Crystal record: Ti2MnFePd2Al2 (P-4m2)

Ti2MnFePd2Al2 was modelled from Ti2MnFePt2Al2 (P-4m2) by replacing Pt by Pd.

Method
The geometry is from PBEsol (VASP, 500 eV cutoff) under symmetry constraints. Values from the machine-learned potential MACE-MPA-0 follow a separate relaxation.

Computing times, on virtual CPUs of a shared Intel Xeon server
Method | k-points | One run
PBEsol (VASP) | 9×9×7 | not given
mBEEF (VASP) | 9×9×7 | not given
MACE-MPA-0 | n/a | under 1 s on 1 CPU
PBEsol+DMFT (w2dynamics) | 10×10×8 | 13 min on 16 CPUs
One run is the wall time to compute the 8-atom cell from scratch, at fixed geometry with those k-points, plus any analysis of its bands, orbitals and charges, which differs between methods. DMFT's k-points and times are for primitive cells, which can have fewer atoms, and one run covers its bands and all the iterations of its loop.

The formation energy's elemental references include antiferromagnetic fcc Mn. The anisotropy is the energy with the spins across an axis, as a mean over such directions, less that with them along it. Here that axis is the crystal's main axis of symmetry. It is the spin-orbit part alone, with no dipolar or shape energy, for a perfectly ordered crystal at 0 K, from the magnetic force theorem on a finer k-mesh than the one listed (in the first method, 15×15×11). In tests on 17 metals, PBEsol gave the measured sign for 16, but came within a factor of two for only 10. Bulk Ti2MnFePd2Al2 was computed with parallel spins. At its relaxed geometry under PBEsol, one antiparallel start ends about 15 meV per magnetic atom higher, and no other order was tried.

Structure
data_Ti2MnFePd2Al2
_symmetry_space_group_name_H-M 'P-4m2'
_symmetry_Int_Tables_number 115
_cell_length_a 4.222
_cell_length_b 4.222
_cell_length_c 5.997
_cell_angle_alpha 90
_cell_angle_beta 90
_cell_angle_gamma 90
loop_
_atom_site_label
_atom_site_fract_x
_atom_site_fract_y
_atom_site_fract_z
Al1 0.5 0 0.2505
Ti1 0 0.5 0.2498
Mn1 0 0 0
Fe1 0.5 0.5 0.5
Pd1 0.5 0.5 0
Pd2 0 0 0.5

Stability
At 0 K, MACE-MPA-0 finds no imaginary vibration in a supercell of 64 atoms.

Properties
Property | PBEsol | MACE-MPA-0
Formation energy (eV/atom) | −0.561 | −0.514
Spin moment per atom (μB) | 0.10 | n/a
Volume per atom (Å³) | 13.36 | 13.84
Magnetocrystalline anisotropy (positive for an easy axis), in meV/atom | −0.002 | n/a

It has no band gap in PBEsol, and the states at the Fermi level are mainly Ti d, Pd d and Fe d. r2SCAN-L in the program VASP has no result, as it failed a test of convergence. Dynamical mean-field theory (PBEsol+DMFT in w2dynamics; U = 6.6 eV and J = 0.82 eV on Fe d; U = 6 eV and J = 0.76 eV on Mn d; U = 5.1 eV and J = 0.7 eV on Pd d; U = 3.7 eV and J = 0.57 eV on Ti d) describes the paramagnet at 600 K. Such results depend on U and J. The paramagnet is a Fermi liquid. It has a mass enhancement of 1.7 and unscreened d moments of up to 0.7 μB.